Relaxed structures: Ba3Ti2PbO9

One point defect at a time was put into Ba3Ti2PbO9: Ti vacancy; Ba vacancy (site 1 of 2); Pb-on-Ba antisite (site 1 of 2). The perfect cell has 30 atoms. Its lattice was held, and the atoms relaxed.

Ba3Ti2PbO9 (Amm2), relaxed in PBEsol:
{"group": "Amm2", "cell": {"a": 12.033, "b": 5.856, "c": 5.917}, "sites": [["Ba", "2b", 0.5, 0, 0.0129], ["Ba", "4c", 0.1773, 0, 0.0054], ["O", "2b", 0.5, 0, 0.4773], ["O", "4c", 0.1822, 0, 0.4767], ["O", "4d", 0, 0.25, 0.2426], ["O", "8f", 0.3395, 0.2382, 0.7305], ["Pb", "2a", 0, 0, 0.4939], ["Ti", "4c", 0.34, 0, 0.529]]}

A neutral Ti vacancy in Ba3Ti2PbO9 (Amm2), 30-atom cell, spin-polarized, relaxed in PBEsol:
29
Lattice="0 -5.856 0 -5.9166 0 -0.0123 0.025 0 -12.0334" pbc="T T T"
Ba -2.922 -2.928 -11.869
Ba -5.878 0 -11.873
O -3.24 0 -11.871
O -5.756 -2.928 -11.838
O -1.549 -4.436 -10.029
Ti -5.754 -2.928 -9.957
O -1.549 -1.42 -10.029
O -4.545 -4.32 -9.856
O -4.545 -1.536 -9.856
Ti -2.756 0 -9.94
O -3.024 0 -8.151
O -0.185 -2.928 -8.015
Ba -2.964 -2.928 -7.935
Ba -5.825 0 -7.916
O -1.453 -4.296 -6.104
Ti 0.009 -2.928 -6.069
O -1.453 -1.56 -6.104
O -4.649 -4.259 -6.03
O -4.649 -1.597 -6.03
Ba -3.033 -2.928 -4.256
O -0.342 -2.928 -4.153
Ba -5.885 0 -4.232
O -2.688 0 -4.083
O -4.468 -4.381 -2.29
O -4.468 -1.475 -2.29
Pb -0.034 -2.928 -1.984
Pb -2.959 0 -1.987
O -1.486 -4.385 -1.62
O -1.486 -1.471 -1.62

A neutral Ti vacancy in Ba3Ti2PbO9 (Amm2), 30-atom cell, spin-polarized, relaxed in r2SCAN:
29
Lattice="0 -5.8918 0 -5.9547 0 -0.0124 0.0251 0 -12.0884" pbc="T T T"
O -5.822 -2.946 -11.936
Ba -2.943 -2.946 -11.922
Ba -5.919 0 -11.933
O -3.246 0 -11.949
O -1.542 -4.457 -10.111
O -1.542 -1.434 -10.111
Ti -5.8 -2.946 -10.012
O -4.591 -4.324 -9.902
O -4.591 -1.568 -9.902
Ti -2.729 0 -9.947
O -2.93 0 -8.196
Ba -2.965 -2.946 -7.994
O -0.262 -2.946 -8.026
Ba -5.784 0 -7.986
Ti -5.855 -2.946 -6.158
O -4.676 -4.279 -6.074
O -4.676 -1.613 -6.074
O -1.512 -4.377 -5.876
O -1.512 -1.515 -5.876
Ba -3.1 -2.946 -4.207
O -0.403 -2.946 -4.234
Ba -5.879 0 -4.229
O -2.714 0 -4.154
O -4.504 -4.411 -2.293
O -4.504 -1.48 -2.293
Pb -0.044 -2.946 -1.996
Pb -2.994 0 -1.959
O -1.513 -4.41 -1.777
O -1.513 -1.481 -1.777

A neutral Ba vacancy (site 1 of 2) in Ba3Ti2PbO9 (Amm2), 30-atom cell, spin-polarized, relaxed in PBEsol:
29
Lattice="0 -5.856 0 -5.9166 0 -0.0123 0.025 0 -12.0334" pbc="T T T"
Ba -2.898 -2.928 -11.847
O -0.14 -2.928 -11.773
O -3.05 0 -11.777
Ti -5.741 -2.928 -9.961
Ti -2.749 0 -9.952
O -4.485 -4.276 -9.871
O -4.485 -1.58 -9.871
O -1.601 -4.425 -9.841
O -1.601 -1.431 -9.841
Ba -5.841 0 -8.08
Ba -2.904 -2.928 -7.964
O -0.109 -2.928 -7.982
O -3.087 0 -7.987
O -1.574 -4.459 -6.085
O -4.546 -4.33 -6.086
Ti -5.752 -2.928 -6.052
O -4.546 -1.526 -6.086
O -1.574 -1.397 -6.085
Ti -2.782 0 -6.049
O -0.105 -2.928 -4.181
O -3.059 0 -4.193
Ba -2.938 -2.928 -4.091
Ba -5.892 0 -4.049
O -4.408 -4.322 -2.191
O -1.573 -4.339 -2.168
O -4.408 -1.534 -2.191
O -1.573 -1.517 -2.168
Pb -0.032 -2.928 -1.868
Pb -3 0 -1.88

A neutral Ba vacancy (site 1 of 2) in Ba3Ti2PbO9 (Amm2), 30-atom cell, spin-polarized, relaxed in r2SCAN (doubtful):
29
Lattice="0 -5.8918 0 -5.9547 0 -0.0124 0.0251 0 -12.0884" pbc="T T T"
Ba -3.032 -2.946 -12.01
O -5.907 -2.946 -11.862
O -3.218 0 -11.758
Ti -0.105 -2.946 -10.047
Ti -2.676 0 -9.979
O -1.571 -4.397 -9.95
O -4.593 -4.315 -9.94
O -4.593 -1.577 -9.94
O -1.571 -1.494 -9.95
O -5.91 -2.946 -8.12
O -3.099 0 -8.104
Ba -2.933 -2.946 -7.963
Ba -5.849 0 -8.033
O -1.563 -4.486 -6.173
O -1.563 -1.406 -6.173
O -4.562 -4.343 -6.088
O -4.562 -1.549 -6.088
Ti -2.755 0 -6.061
Ti -5.751 -2.946 -6.036
O -0.135 -2.946 -4.192
O -2.98 0 -4.222
Ba -2.934 -2.946 -4.078
Ba -5.919 0 -4.028
O -4.446 -4.359 -2.198
O -4.446 -1.533 -2.198
O -1.608 -4.354 -2.037
O -1.608 -1.538 -2.037
Pb -0.038 -2.946 -1.923
Pb -3.032 0 -1.869

A neutral Pb-on-Ba antisite (site 1 of 2) in Ba3Ti2PbO9 (Amm2), 30-atom cell, relaxed in PBEsol:
30
Lattice="0 -5.856 0 -5.9166 0 -0.0123 0.025 0 -12.0334" pbc="T T T"
Ba -2.917 -2.928 -11.872
O -0.241 -2.928 -11.822
Pb -5.488 0 -11.808
O -3.097 0 -11.804
O -4.565 -4.324 -9.993
Ti -5.793 -2.928 -9.958
O -4.565 -1.532 -9.993
O -1.574 -4.433 -9.884
O -1.574 -1.423 -9.884
Ti -2.695 0 -9.904
Ba -2.883 -2.928 -7.993
O -0.121 -2.928 -8.012
Ba -5.813 0 -8.022
O -3.071 0 -8.011
O -4.536 -4.327 -6.14
Ti -5.717 -2.928 -6.09
O -4.536 -1.529 -6.14
Ti -2.799 0 -6.066
O -1.593 -4.463 -6.031
O -1.593 -1.393 -6.031
O -5.848 -2.928 -4.173
Ba -2.933 -2.928 -4.16
O -3.224 0 -4.192
Ba -5.903 0 -4.121
O -1.571 -4.339 -2.28
O -1.571 -1.517 -2.28
Pb -2.953 0 -1.985
Pb -0.042 -2.928 -1.949
O -4.505 -4.428 -1.74
O -4.505 -1.428 -1.74

A neutral Pb-on-Ba antisite (site 1 of 2) in Ba3Ti2PbO9 (Amm2), 30-atom cell, relaxed in r2SCAN:
30
Lattice="0 -5.8918 0 -5.9547 0 -0.0124 0.0251 0 -12.0884" pbc="T T T"
Ba -2.916 -2.946 -11.963
O -0.181 -2.946 -11.888
O -3.166 0 -11.868
Pb -5.53 0 -11.848
O -1.594 -4.471 -9.957
O -4.609 -4.353 -10.042
Ti -5.817 -2.946 -10.008
O -4.609 -1.539 -10.042
O -1.594 -1.421 -9.957
Ti -2.717 0 -9.955
O -0.112 -2.946 -8.052
O -3.087 0 -8.056
Ba -2.906 -2.946 -8.032
Ba -5.858 0 -8.047
O -1.608 -4.497 -6.075
O -4.575 -4.344 -6.139
Ti -5.754 -2.946 -6.109
O -4.575 -1.548 -6.139
O -1.608 -1.395 -6.075
Ti -2.799 0 -6.089
O -0.007 -2.946 -4.178
O -3.179 0 -4.204
Ba -2.95 -2.946 -4.141
Ba -5.927 0 -4.106
O -1.583 -4.365 -2.177
O -1.583 -1.527 -2.177
Pb -0.036 -2.946 -1.961
Pb -2.975 0 -1.992
O -4.525 -4.447 -1.861
O -4.525 -1.445 -1.861
